Crystal record: Ba3Sr3Zn2CdGa3 (Imm2)

This crystal was built from BaSrZnSn (F-43m) by replacing 33.3% of the Zn by Cd in an ordered pattern, then replacing Sn by Ga.

Structure relaxed by r2SCAN in a DFT program. Relaxed separately: the hybrid HSE06, PBEsol and the machine-learned potential PET-OMAD-S.

Computing times, on virtual CPUs of a shared AMD EPYC server
Method | k-points | One run
r2SCAN | 6×6×6 | 2.5 min on 2 CPUs
PBEsol | 6×6×6 | 2.2 min on 1 CPU
HSE06 | 6×6×6 | 76 s on 16 CPUs
PET-OMAD-S | n/a | 1 s on 1 CPU
One run is the wall time to compute the 12-atom cell from scratch, at fixed geometry with those k-points, plus any analysis of its bands, orbitals and charges, which differs between methods.

HSE06 tends to make a metal's bands too wide and its moments too large, so a GGA is often nearer to measurement. The density of states is a broadened average over interpolated bands, and can be 20% or more from the value at the Fermi level itself.

The crystal is orthorhombic (Imm2). Its primitive cell in fractional coordinates:
a, b, c = 5.67, 8.034, 9.809 Å; α, β, γ = 65.83°, 106.8°, 90°
Cd 0.5 0.7483 0
Zn 0.8336 0.4162 0.6672
Zn 0.1664 0.0834 0.3328
Sr 0.6685 0.8342 0.3371
Sr 0 0.4943 0
Sr 0.3315 0.1713 0.6629
Ga 0.836 0.914 0.672
Ga 0.164 0.586 0.328
Ga 0.5 0.2522 0
Ba 0 0.0065 0
Ba 0.3308 0.6661 0.6615
Ba 0.6692 0.3276 0.3385

At 0 K, PET-OMAD-S finds no imaginary vibration in a supercell of 48 atoms.

Property | Method and value
Formation energy (eV/atom) | r2SCAN gives −0.301, HSE06 gives −0.260, PBEsol gives −0.271, PET-OMAD-S gives −0.262
Volume per atom (Å³) | r2SCAN gives 32.22, HSE06 gives 32.96, PBEsol gives 30.47, PET-OMAD-S gives 30.68
Bulk modulus (GPa) | PET-OMAD-S gives 28
Density of states within 0.4 eV of E_F (states/eV per atom) | r2SCAN gives 0.70, HSE06 gives 0.65, PBEsol gives 0.70

It has no band gap in r2SCAN. It has none in HSE06 either.